Monoclinic TiNb5W2C4 from first principles

The starting structure is that of Nb2C (Pnma), with 1/8 of the Nb replaced by Ti and 1/4 of the Nb replaced by W in one ordered arrangement.

Structure relaxed by PBEsol in the program Quantum ESPRESSO. Also run on that structure: rSCAN (Quantum ESPRESSO). Relaxed separately: the machine-learned potential PET-MAD-S 1.6.

Computing times, on virtual CPUs of a shared server
Method | k-points | One run
PBEsol (Quantum ESPRESSO) | 7×11×3 | 7 min on 8 CPUs
rSCAN (Quantum ESPRESSO) | 7×11×3 | 10 min on 16 CPUs
PET-MAD-S 1.6 | n/a | under 1 s on 1 CPU
One run is the wall time to compute the 12-atom cell from scratch, at fixed geometry with those k-points, plus any analysis of its bands, orbitals and charges, which differs between methods.

The density of states is a broadened average over interpolated bands, and can be 20% or more from the value at the Fermi level itself. The formation energy's elemental references include diamond-cubic C. The k-mesh alone can make changes of about 3% in the density of states, so its trend here is hardly resolved.

data_TiNb5W2C4
_symmetry_space_group_name_H-M 'Pm'
_symmetry_Int_Tables_number 6
_cell_length_a 4.846
_cell_length_b 3.056
_cell_length_c 10.682
_cell_angle_alpha 90
_cell_angle_beta 90
_cell_angle_gamma 90
loop_
_atom_site_label
_atom_site_fract_x
_atom_site_fract_y
_atom_site_fract_z
C1 0.0033 0.5 0.3791
C2 0.9876 0 0.6267
C3 0.4868 0.5 0.8705
C4 0.5079 0 0.1234
Ti1 0.7588 0 0.4581
Nb1 0.2641 0 0.298
Nb2 0.2504 0.5 0.548
Nb3 0.251 0.5 0.0424
Nb4 0.7485 0 0.9503
Nb5 0.7648 0.5 0.2053
W1 0.7398 0.5 0.7059
W2 0.2369 0 0.7923

At 0 K, PET-MAD-S 1.6 finds no imaginary vibration in a supercell of 48 atoms.

Formation energy (eV/atom): PBEsol gives −0.503, PET-MAD-S 1.6 gives −0.525
Volume per atom (Å³): PBEsol gives 13.18, PET-MAD-S 1.6 gives 13.48
Bulk modulus (GPa): PET-MAD-S 1.6 gives 227
Density of states within 0.4 eV of E_F (states/eV per atom): PBEsol gives 0.43, rSCAN gives 0.38

It has no band gap in PBEsol, and the states at the Fermi level are mainly Nb d and W d.